Relaxed structures: WO3

In WO3, every O atom was replaced by S or Se. Each began in the structure of WO3, and the atoms and the lattice relaxed within its symmetry.

WS3 (Cmce), relaxed in PBEsol (VASP):
{"group": "Cmce", "cell": {"a": 8.216, "b": 11.714, "c": 8.143}, "sites": [["S", "8d", 0.1406, 0, 0.5], ["S", "8e", 0.25, 0.2384, 0.75], ["S", "8f", 0, 0.0035, 0.8602], ["W", "8e", 0.25, 0.0583, 0.75]]}
